Relaxed structures: IrNiSi2

In IrNiSi2, every Ni atom was replaced by Co or Pt. Each began in the structure of IrNiSi2, and the atoms and the lattice relaxed within its symmetry.

IrPtSi2 (Pmc21), relaxed in PBE (VASP):
{"group": "Pmc2_1", "cell": {"a": 3.572, "b": 6.084, "c": 5.491}, "sites": [["Ir", "2a", 0, 0.0495, 0.4984], ["Pt", "2b", 0.5, 0.4487, 0.5075], ["Si", "2a", 0, 0.321, 0.1765], ["Si", "2b", 0.5, 0.1598, 0.8176]]}

IrPtSi2 (Pmc21), held on the lattice of IrNiSi2, relaxed in PBE (VASP):
{"group": "Pmc2_1", "cell": {"a": 3.307, "b": 5.974, "c": 5.427}, "sites": [["Ir", "2a", 0, 0.0557, 0.5068], ["Pt", "2b", 0.5, 0.4461, 0.4968], ["Si", "2a", 0, 0.3144, 0.174], ["Si", "2b", 0.5, 0.1706, 0.8224]]}
